Relaxed structures: Fe3CoPd2Ni6

Biaxial strain was applied to Fe3CoPd2Ni6 in the (110) plane. Positive strain is tensile. The atoms and the rest of the lattice relaxed, so that the only stress is the imposed one.

Fe3CoPd2Ni6 (P4mm), spin-polarized, relaxed in r2SCAN:
{"group": "P4mm", "cell": {"a": 3.628, "c": 10.668}, "sites": [["Co", "1b", 0.5, 0.5, 0.6536], ["Fe", "1a", 0, 0, 0.0155], ["Fe", "1a", 0, 0, 0.3331], ["Fe", "1a", 0, 0, 0.6505], ["Ni", "1b", 0.5, 0.5, 0.0165], ["Ni", "1b", 0.5, 0.5, 0.3312], ["Ni", "2c", 0, 0.5, 0.1741], ["Ni", "2c", 0, 0.5, 0.491], ["Pd", "2c", 0, 0.5, 0.8347]]}

Fe3CoPd2Ni6 (P4mm), spin-polarized, relaxed in PBEsol:
{"group": "P4mm", "cell": {"a": 3.59, "c": 10.622}, "sites": [["Co", "1b", 0.5, 0.5, 0.6531], ["Fe", "1a", 0, 0, 0.0155], ["Fe", "1a", 0, 0, 0.3333], ["Fe", "1a", 0, 0, 0.6508], ["Ni", "1b", 0.5, 0.5, 0.0158], ["Ni", "1b", 0.5, 0.5, 0.3317], ["Ni", "2c", 0, 0.5, 0.1738], ["Ni", "2c", 0, 0.5, 0.4923], ["Pd", "2c", 0, 0.5, 0.8337]]}

Fe3CoPd2Ni6 (P4mm), +0.5% biaxial strain in the (110) plane, spin-polarized, relaxed in r2SCAN:
{"group": "Cmm2", "cell": {"a": 5.114, "b": 5.157, "c": 10.721}, "sites": [["Co", "2b", 0, 0.5, 0.3463], ["Fe", "2a", 0, 0, 0.3495], ["Fe", "2a", 0, 0, 0.6668], ["Fe", "2a", 0, 0, 0.9847], ["Ni", "2b", 0, 0.5, 0.6688], ["Ni", "2b", 0, 0.5, 0.9835], ["Ni", "4c", 0.25, 0.25, 0.5091], ["Ni", "4c", 0.25, 0.25, 0.8259], ["Pd", "4c", 0.25, 0.25, 0.1653]]}

Fe3CoPd2Ni6 (P4mm), +0.5% biaxial strain in the (110) plane, spin-polarized, relaxed in PBEsol:
{"group": "Cmm2", "cell": {"a": 5.061, "b": 5.103, "c": 10.678}, "sites": [["Co", "2b", 0, 0.5, 0.3468], ["Fe", "2a", 0, 0, 0.3491], ["Fe", "2a", 0, 0, 0.6667], ["Fe", "2a", 0, 0, 0.9846], ["Ni", "2b", 0, 0.5, 0.6683], ["Ni", "2b", 0, 0.5, 0.9842], ["Ni", "4c", 0.25, 0.25, 0.5077], ["Ni", "4c", 0.25, 0.25, 0.8262], ["Pd", "4c", 0.25, 0.25, 0.1663]]}

Fe3CoPd2Ni6 (P4mm), +1% biaxial strain in the (110) plane, spin-polarized, relaxed in r2SCAN:
{"group": "Cmm2", "cell": {"a": 5.098, "b": 5.182, "c": 10.774}, "sites": [["Co", "2b", 0, 0.5, 0.3462], ["Fe", "2a", 0, 0, 0.3495], ["Fe", "2a", 0, 0, 0.6668], ["Fe", "2a", 0, 0, 0.9848], ["Ni", "2b", 0, 0.5, 0.6687], ["Ni", "2b", 0, 0.5, 0.9835], ["Ni", "4c", 0.25, 0.25, 0.5091], ["Ni", "4c", 0.25, 0.25, 0.8259], ["Pd", "4c", 0.25, 0.25, 0.1653]]}

Fe3CoPd2Ni6 (P4mm), +1% biaxial strain in the (110) plane, spin-polarized, relaxed in PBEsol:
{"group": "Cmm2", "cell": {"a": 5.046, "b": 5.128, "c": 10.731}, "sites": [["Co", "2b", 0, 0.5, 0.3467], ["Fe", "2a", 0, 0, 0.3491], ["Fe", "2a", 0, 0, 0.6667], ["Fe", "2a", 0, 0, 0.9847], ["Ni", "2b", 0, 0.5, 0.6683], ["Ni", "2b", 0, 0.5, 0.9842], ["Ni", "4c", 0.25, 0.25, 0.5077], ["Ni", "4c", 0.25, 0.25, 0.8262], ["Pd", "4c", 0.25, 0.25, 0.1663]]}

Fe3CoPd2Ni6 (P4mm), +1.5% biaxial strain in the (110) plane, spin-polarized, relaxed in r2SCAN:
{"group": "Cmm2", "cell": {"a": 5.083, "b": 5.208, "c": 10.828}, "sites": [["Co", "2b", 0, 0.5, 0.3461], ["Fe", "2a", 0, 0, 0.3495], ["Fe", "2a", 0, 0, 0.6668], ["Fe", "2a", 0, 0, 0.9848], ["Ni", "2b", 0, 0.5, 0.6687], ["Ni", "2b", 0, 0.5, 0.9835], ["Ni", "4c", 0.25, 0.25, 0.509], ["Ni", "4c", 0.25, 0.25, 0.8259], ["Pd", "4c", 0.25, 0.25, 0.1653]]}

Fe3CoPd2Ni6 (P4mm), +1.5% biaxial strain in the (110) plane, spin-polarized, relaxed in PBEsol:
{"group": "Cmm2", "cell": {"a": 5.031, "b": 5.154, "c": 10.784}, "sites": [["Co", "2b", 0, 0.5, 0.3467], ["Fe", "2a", 0, 0, 0.3491], ["Fe", "2a", 0, 0, 0.6667], ["Fe", "2a", 0, 0, 0.9847], ["Ni", "2b", 0, 0.5, 0.6683], ["Ni", "2b", 0, 0.5, 0.9842], ["Ni", "4c", 0.25, 0.25, 0.5076], ["Ni", "4c", 0.25, 0.25, 0.8262], ["Pd", "4c", 0.25, 0.25, 0.1663]]}

Fe3CoPd2Ni6 (P4mm), +1.5% biaxial strain in the (110) plane, other dimensions held, spin-polarized, relaxed in r2SCAN:
{"group": "Cmm2", "cell": {"a": 5.131, "b": 5.208, "c": 10.828}, "sites": [["Co", "2b", 0, 0.5, 0.346], ["Fe", "2a", 0, 0, 0.3495], ["Fe", "2a", 0, 0, 0.6668], ["Fe", "2a", 0, 0, 0.9848], ["Ni", "2b", 0, 0.5, 0.6687], ["Ni", "2b", 0, 0.5, 0.9835], ["Ni", "4c", 0.25, 0.25, 0.5091], ["Ni", "4c", 0.25, 0.25, 0.8259], ["Pd", "4c", 0.25, 0.25, 0.1652]]}

Fe3CoPd2Ni6 (P4mm), +1.5% biaxial strain in the (110) plane, other dimensions held, spin-polarized, relaxed in PBEsol:
{"group": "Cmm2", "cell": {"a": 5.078, "b": 5.154, "c": 10.784}, "sites": [["Co", "2b", 0, 0.5, 0.3467], ["Fe", "2a", 0, 0, 0.3491], ["Fe", "2a", 0, 0, 0.6667], ["Fe", "2a", 0, 0, 0.9847], ["Ni", "2b", 0, 0.5, 0.6683], ["Ni", "2b", 0, 0.5, 0.9842], ["Ni", "4c", 0.25, 0.25, 0.5076], ["Ni", "4c", 0.25, 0.25, 0.8262], ["Pd", "4c", 0.25, 0.25, 0.1663]]}
